Relaxed structures from a DFT study of vanadium (V, which isn't a vacancy) on C's site in SiC (F-43m)

They can include metastable forms and reference structures, such as a clean host or a free molecule. Learned potentials proposed many of the starting structures, and made any amorphous part.

A periodic cell (C35Si36V, charge +2, net moment 1 μB), relaxed in HSE06:
72
Lattice="0 -4.3567 8.7134 8.7134 0 4.3567 -4.3567 8.7134 0" pbc="T T T"
C -1.061 3.243 1.069
Si 0.03 2.148 2.148
Si -2.167 4.338 2.189
Si 0.001 6.538 2.2
Si 2.225 -0.019 2.42
C -1.057 1.07 3.242
C 1.116 3.245 3.234
C 1.076 -1.125 3.332
C 3.314 1.116 3.346
C -1.091 5.441 3.269
C 3.258 5.46 3.286
C 1.079 7.626 3.276
Si 8.405 -0.043 4.323
Si -2.165 2.177 4.338
Si 0.002 4.338 4.334
Si -0.004 0.001 4.383
Si 4.386 0.003 4.398
Si 2.189 2.201 4.382
Si 6.501 2.198 4.356
Si 4.343 4.357 4.362
Si -2.172 6.518 4.385
Si 2.13 6.506 4.365
C 1.087 1.11 5.437
C -1.08 3.252 5.427
C -3.285 5.445 5.449
C 3.271 -1.09 5.456
C 5.456 1.101 5.467
C 3.266 3.284 5.46
C 1.061 5.424 5.453
C 5.439 5.428 5.463
C 3.178 7.571 5.481
Si -2.168 4.364 6.427
Si -0.01 -2.169 6.538
Si 4.366 -2.159 6.541
Si 2.187 0.038 6.511
Si 0.004 2.181 6.534
Si 4.358 2.191 6.541
Si 2.18 4.365 6.539
Si 4.352 6.532 6.548
Si 6.509 0.002 6.558
C 5.437 -1.081 7.647
C 1.077 -1.023 7.584
C -1.091 1.088 7.616
C 3.271 1.101 7.621
C -3.287 3.276 7.642
C 1.097 3.262 7.62
C 5.451 3.269 7.629
C -1.088 5.439 7.625
C 3.26 5.452 7.632
Si 6.536 -2.166 8.72
Si 2.23 -1.927 8.686
Si -0.002 0.02 8.712
Si 4.381 0.049 8.715
Si -2.173 2.076 8.737
Si 2.183 2.176 8.713
Si 0.088 4.363 8.712
Si 4.346 4.357 8.711
V -2.447 4.574 8.922
C 5.433 -3.247 9.802
C 7.617 -1.083 9.811
C 3.313 -1.003 9.828
C 1.077 1.105 9.806
C 5.465 1.12 9.808
C -1.084 3.274 9.795
C 3.257 3.274 9.805
Si 4.352 -2.163 10.902
Si 2.182 0.033 10.9
Si 6.527 0.003 10.889
Si 4.329 2.172 10.882
Si 2.138 4.355 10.87
C 7.536 -3.239 11.936
C 5.434 -1.068 11.984

A periodic cell (C35Si36V, charge +2, net moment 1 μB), relaxed in DD-RSH-CAM:
72
Lattice="0 -4.3567 8.7134 8.7134 0 4.3567 -4.3567 8.7134 0" pbc="T T T"
C -1.062 3.244 1.069
Si 0.028 2.151 2.151
Si -2.168 4.338 2.19
Si 0.001 6.538 2.2
Si 2.227 -0.018 2.422
C -1.058 1.07 3.243
C 1.117 3.246 3.235
C 1.075 -1.124 3.331
C 3.317 1.117 3.348
C -1.091 5.442 3.269
C 3.258 5.46 3.286
C 1.079 7.626 3.275
Si 8.403 -0.046 4.32
Si -2.166 2.177 4.339
Si 0.001 4.339 4.334
Si -0.005 0.002 4.383
Si 4.387 0.003 4.398
Si 2.19 2.201 4.382
Si 6.501 2.198 4.356
Si 4.343 4.357 4.362
Si -2.172 6.518 4.385
Si 2.13 6.505 4.365
C 1.087 1.11 5.437
C -1.08 3.252 5.426
C -3.285 5.445 5.449
C 3.271 -1.09 5.456
C 5.456 1.101 5.468
C 3.267 3.284 5.46
C 1.062 5.424 5.453
C 5.439 5.428 5.462
C 3.176 7.571 5.482
Si -2.168 4.363 6.428
Si -0.01 -2.169 6.539
Si 4.365 -2.159 6.541
Si 2.187 0.038 6.511
Si 0.004 2.182 6.534
Si 4.358 2.191 6.541
Si 2.18 4.365 6.539
Si 4.352 6.533 6.548
Si 6.509 0.002 6.558
C 5.437 -1.081 7.647
C 1.077 -1.023 7.585
C -1.09 1.088 7.615
C 3.271 1.101 7.621
C -3.288 3.273 7.641
C 1.098 3.261 7.619
C 5.451 3.269 7.629
C -1.089 5.438 7.623
C 3.26 5.452 7.631
Si 6.536 -2.166 8.72
Si 2.232 -1.926 8.687
Si -0.001 0.02 8.712
Si 4.382 0.049 8.715
Si -2.173 2.076 8.735
Si 2.183 2.175 8.713
Si 0.088 4.362 8.711
Si 4.346 4.357 8.711
V -2.449 4.575 8.924
C 5.433 -3.248 9.801
C 7.617 -1.083 9.811
C 3.315 -1.002 9.829
C 1.078 1.105 9.806
C 5.465 1.12 9.807
C -1.085 3.273 9.794
C 3.257 3.274 9.805
Si 4.353 -2.162 10.902
Si 2.183 0.033 10.9
Si 6.527 0.003 10.889
Si 4.33 2.172 10.881
Si 2.137 4.355 10.87
C 7.534 -3.239 11.934
C 5.434 -1.067 11.984
